SrCO3 (R3m)

The starting structure is a calculated one from the Open Quantum Materials Database.

How was it computed?
Structure relaxed by HSE06 in the program VASP. Also run on that structure: mBJ (VASP). Relaxed separately: r2SCAN (VASP) and the machine-learned potential MACE-MPA-0.

Computing times, on virtual CPUs of a shared Intel Xeon server
Method | k-points | One run
HSE06 (VASP) | 4×4×4 | 7.9 min on 1 CPU
r2SCAN (VASP) | 7×7×7 | 54 s on 1 CPU
mBJ (VASP) | 7×7×7 | 64 s on 1 CPU
MS0 (VASP) | 7×7×7 | 2.3 min on 1 CPU
DD-r2SCANH (VASP) | 4×4×4 | 2.6 min on 2 CPUs
HSE06+BSE (VASP) | 7×7×7 | 11 min on 16 CPUs
MACE-MPA-0 | n/a | under 1 s on 1 CPU
One run is the wall time to compute the 5-atom cell from scratch, at fixed geometry with those k-points, plus any analysis of its bands, orbitals and charges, which differs between methods. One run of DD-r2SCANH (VASP) leaves out the run for its permittivity. Semilocal runs correct the energies, forces and stresses of HSE06 (VASP) for a coarse k-mesh, and a single run's time leaves them out. The time of a method with +BSE in its name includes its semilocal bands and screening, but not the run whose gap it borrows.

The formation energy's elemental references include diamond-cubic C. The HSE06 k-mesh is coarse, which can put its gap about 0.05 eV off.

Where are the atoms?
The crystal is trigonal (R3m). Its primitive cell in extended XYZ format, in Å:
5
Lattice="3.2333 -0.0306 2.569 1.1547 -3.965 0 3.2333 -0.0306 -2.569" pbc="T T T"
C 3.367 -1.779 0
O 3.938 -0.629 0
O 3.039 -2.331 1.111
O 3.039 -2.331 -1.111
Sr 7.579 -4.004 0

C has 3 O at 1.28 Å.

What does the calculation predict?
Property | Method and value
Band gap (eV) | HSE06 gives 6.27, r2SCAN gives 5.07, mBJ gives 7.01
Formation energy (eV/atom) | HSE06 gives −2.356, r2SCAN gives −2.455, MACE-MPA-0 gives −2.436
Volume per atom (Å³) | HSE06 gives 13.14, r2SCAN gives 12.83, MACE-MPA-0 gives 13.67
Bulk modulus (GPa) | MACE-MPA-0 gives 52
Harmonic-mean electron mass (m_e) | r2SCAN gives 0.881, mBJ gives 1.775
Harmonic-mean hole mass (m_e) | r2SCAN gives 1.87
Shear modulus (GPa) | MACE-MPA-0 gives 26

In HSE06 the gap is indirect; the valence edge is mainly O p. Excitons were added by the Bethe-Salpeter equation (HSE06+BSE, in VASP), on PBEsol bands moved rigidly to the gap of HSE06. In tests, such excitons' binding energies lay up to 35% above those of published calculations. The ions are held still. In a polar crystal their screening weakens the real binding, at times severalfold if it is well under 1 eV. The equation's k-mesh and limited bands can put its refractive index 5% off, or 10% near the absorption edge. HSE06's gap is often 1 to 3 eV too narrow in a wide-gap crystal, and about 1 eV in a thin film, which puts the excitons too low by as much, and an index up to 15% too high. In HSE06+BSE, the lowest direct exciton's binding energy is 2.17 eV and the mean refractive index at 589 nm is 1.76. The binding energy counts from the smallest direct gap, and that exciton is dark or weak.

What has been measured?
A sample of this composition has been made, with a cell that fits Pnma (Biedermann et al., 2017).

What is known of its stability?
At 0 K, PBEsol in the program Quantum ESPRESSO finds no imaginary vibration at the zone centre, though MACE-MPA-0 finds it unstable, with imaginary vibration in a supercell of 40 atoms (down to 48i cm⁻¹).